Relaxed structures: Li2BaAsP

In Li2BaAsP, every Ba atom was replaced by Ca or Sr. Each began in the structure of Li2BaAsP, and the atoms and the lattice relaxed within its symmetry.

Li2BaAsP (I4mm), relaxed in PBEsol (GPAW):
{"group": "I4mm", "cell": {"a": 4.461, "c": 10.339}, "sites": [["As", "2a", 0, 0, 0.3847], ["Ba", "2a", 0, 0, 0.0021], ["Li", "4b", 0, 0.5, 0.2476], ["P", "2a", 0, 0, 0.618]]}

Li2BaAsP (I4mm), relaxed in AM05 (Quantum ESPRESSO):
{"group": "I4mm", "cell": {"a": 4.457, "c": 10.319}, "sites": [["As", "2a", 0, 0, 0.3846], ["Ba", "2a", 0, 0, 0.0023], ["Li", "4b", 0, 0.5, 0.2479], ["P", "2a", 0, 0, 0.6173]]}

Li2BaAsP (I4mm), relaxed in SCAN (GPAW):
{"group": "I4mm", "cell": {"a": 4.505, "c": 10.426}, "sites": [["As", "2a", 0, 0, 0.3851], ["Ba", "2a", 0, 0, 0.0014], ["Li", "4b", 0, 0.5, 0.2478], ["P", "2a", 0, 0, 0.6179]]}

Li2BaAsP (I4mm), relaxed in SCAN+rVV10 (VASP):
{"group": "I4mm", "cell": {"a": 4.481, "c": 10.323}, "sites": [["As", "2a", 0, 0, 0.3846], ["Ba", "2a", 0, 0, 0.0012], ["Li", "4b", 0, 0.5, 0.2479], ["P", "2a", 0, 0, 0.6185]]}

Li2BaAsP (I4mm), relaxed in SCAN0 (VASP):
{"group": "I4mm", "cell": {"a": 4.473, "c": 10.325}, "sites": [["As", "2a", 0, 0, 0.3856], ["Ba", "2a", 0, 0, 0.0013], ["Li", "4b", 0, 0.5, 0.2479], ["P", "2a", 0, 0, 0.6173]]}

Li2BaAsP (I4mm), relaxed in vdW-DF-C09 (SIESTA):
{"group": "I4mm", "cell": {"a": 4.461, "c": 10.389}, "sites": [["As", "2a", 0, 0, 0.3831], ["Ba", "2a", 0, 0, 0.002], ["Li", "4b", 0, 0.5, 0.2478], ["P", "2a", 0, 0, 0.6193]]}

Li2CaAsP (I4mm), relaxed in PBEsol (GPAW):
{"group": "I4mm", "cell": {"a": 4.095, "c": 10.662}, "sites": [["As", "2a", 0, 0, 0.39], ["Ca", "2a", 0, 0, 0.0025], ["Li", "4b", 0, 0.5, 0.2473], ["P", "2a", 0, 0, 0.6129]]}

Li2CaAsP (I4mm), relaxed in SCAN+rVV10 (VASP):
{"group": "I4mm", "cell": {"a": 4.107, "c": 10.588}, "sites": [["As", "2a", 0, 0, 0.389], ["Ca", "2a", 0, 0, 0.0032], ["Li", "4b", 0, 0.5, 0.247], ["P", "2a", 0, 0, 0.6137]]}

Li2SrAsP (I4mm), relaxed in PBEsol (GPAW):
{"group": "I4mm", "cell": {"a": 4.258, "c": 10.565}, "sites": [["As", "2a", 0, 0, 0.3873], ["Li", "4b", 0, 0.5, 0.2476], ["P", "2a", 0, 0, 0.6154], ["Sr", "2a", 0, 0, 0.0022]]}

Li2SrAsP (I4mm), relaxed in AM05 (Quantum ESPRESSO):
{"group": "I4mm", "cell": {"a": 4.258, "c": 10.545}, "sites": [["As", "2a", 0, 0, 0.3873], ["Li", "4b", 0, 0.5, 0.2477], ["P", "2a", 0, 0, 0.6151], ["Sr", "2a", 0, 0, 0.0021]]}

Li2SrAsP (I4mm), relaxed in SCAN (GPAW):
{"group": "I4mm", "cell": {"a": 4.29, "c": 10.607}, "sites": [["As", "2a", 0, 0, 0.3874], ["Li", "4b", 0, 0.5, 0.2477], ["P", "2a", 0, 0, 0.6152], ["Sr", "2a", 0, 0, 0.0019]]}

Li2SrAsP (I4mm), relaxed in SCAN+rVV10 (VASP):
{"group": "I4mm", "cell": {"a": 4.273, "c": 10.5}, "sites": [["As", "2a", 0, 0, 0.3863], ["Li", "4b", 0, 0.5, 0.2478], ["P", "2a", 0, 0, 0.6163], ["Sr", "2a", 0, 0, 0.0018]]}

Li2SrAsP (I4mm), relaxed in SCAN0 (VASP):
{"group": "I4mm", "cell": {"a": 4.269, "c": 10.519}, "sites": [["As", "2a", 0, 0, 0.3875], ["Li", "4b", 0, 0.5, 0.248], ["P", "2a", 0, 0, 0.6146], ["Sr", "2a", 0, 0, 0.002]]}

Li2SrAsP (I4mm), relaxed in vdW-DF-C09 (SIESTA):
{"group": "I4mm", "cell": {"a": 4.259, "c": 10.611}, "sites": [["As", "2a", 0, 0, 0.3861], ["Li", "4b", 0, 0.5, 0.2477], ["P", "2a", 0, 0, 0.6164], ["Sr", "2a", 0, 0, 0.0021]]}

Li2CaAsP (I4mm), held on the lattice of Li2BaAsP, relaxed in r2SCAN (VASP):
{"group": "I4mm", "cell": {"a": 4.493, "c": 10.381}, "sites": [["As", "2a", 0, 0, 0.3881], ["Ca", "2a", 0, 0, 0.9976], ["Li", "4b", 0, 0.5, 0.2474], ["P", "2a", 0, 0, 0.6195]]}

Li2CaAsP (I4mm), held on the lattice of Li2BaAsP, relaxed in PBEsol (GPAW):
{"group": "I4mm", "cell": {"a": 4.462, "c": 10.337}, "sites": [["As", "2a", 0, 0, 0.3878], ["Ca", "2a", 0, 0, 0.998], ["Li", "4b", 0, 0.5, 0.2471], ["P", "2a", 0, 0, 0.6201]]}

Li2CaAsP (I4mm), held on the lattice of Li2BaAsP, relaxed in SCAN+rVV10 (VASP):
{"group": "I4mm", "cell": {"a": 4.48, "c": 10.331}, "sites": [["As", "2a", 0, 0, 0.3877], ["Ca", "2a", 0, 0, 0.9979], ["Li", "4b", 0, 0.5, 0.2471], ["P", "2a", 0, 0, 0.6202]]}
